Relaxed structures: HfTi3Si4

In HfTi3Si4, a fraction x of the Hf atoms was replaced by Zr. Every composition used one cell of 16 atoms with 2 of these sites, and the atoms and the lattice relaxed.

HfZrTi6Si8 (Cmmm), unstable to distortion according to a learned potential, relaxed in PBEsol (VASP):
{"group": "Cmmm", "cell": {"a": 7.355, "b": 8.484, "c": 7.644}, "sites": [["Hf", "2c", 0, 0.5, 0.5], ["Si", "8n", 0, 0.2521, 0.244], ["Si", "8o", 0.2488, 0.5, 0.2405], ["Ti", "2a", 0, 0, 0], ["Ti", "2b", 0, 0.5, 0], ["Ti", "4e", 0.25, 0.25, 0], ["Ti", "4f", 0.25, 0.25, 0.5], ["Zr", "2d", 0, 0, 0.5]]}

ZrTi3Si4 (Pmmm), relaxed in PBEsol (VASP):
{"group": "Pmmm", "cell": {"a": 3.68, "b": 4.251, "c": 7.655}, "sites": [["Si", "2q", 0, 0, 0.2398], ["Si", "2t", 0.5, 0.5, 0.2433], ["Ti", "1b", 0.5, 0, 0], ["Ti", "1e", 0, 0.5, 0], ["Ti", "1g", 0, 0.5, 0.5], ["Zr", "1d", 0.5, 0, 0.5]]}
